Hexagonal Zr4CdGeC2 from first principles

This crystal was built from Zr4ZnGeC2 (P-6m2; itself made from Ti2AlC by substitution) by replacing Zn by Cd.

Structure relaxed by PBE in the program GPAW. Also run on that structure: r2SCAN+rVV10 (VASP). Relaxed separately: the machine-learned potential PET-MAD-S 1.6 and PBEsol (VASP).

Computing times, on virtual CPUs of a shared server
Method | k-points | One run
PBE (GPAW) | 12×12×3 | 1.9 min on 2 CPUs
PBEsol (VASP) | 12×12×3 | not given
r2SCAN+rVV10 (VASP) | 12×12×3 | not given
PET-MAD-S 1.6 | n/a | under 1 s on 1 CPU
One run is the wall time to compute the 8-atom cell from scratch, at fixed geometry with those k-points, plus any analysis of its bands, orbitals and charges, which differs between methods.

The density of states is a broadened average over interpolated bands, and can be 20% or more from the value at the Fermi level itself. The formation energy's elemental references include diamond-cubic C.

{"space_group": "P-6m2 (No. 187)", "abc_angstrom": [3.333, 3.333, 14.529], "angles": [90, 90, 120], "sites": [["C", "2h", 0.3333, 0.6667, 0.2617], ["Cd", "1a", 0, 0, 0], ["Ge", "1f", 0.6667, 0.3333, 0.5], ["Zr", "2i", 0.6667, 0.3333, 0.1765], ["Zr", "2g", 0, 0, 0.3494]]}

Method | Formation energy (eV/atom) | Volume per atom (Å³) | Bulk modulus (GPa) | Density of states at E_F (states/eV per atom)
PBE | −0.746 | 17.48 | n/a | 0.50
PET-MAD-S 1.6 | −0.805 | 17.46 | 118 | n/a
r2SCAN+rVV10 | n/a | n/a | n/a | 0.43
PBEsol | −0.753 | 17.01 | n/a | 0.51

It has no band gap in PBE, and the states at the Fermi level are mainly Zr d.

At 0 K, PET-MAD-S 1.6 finds it unstable, with imaginary vibration in a supercell of 32 atoms (down to 63i cm⁻¹).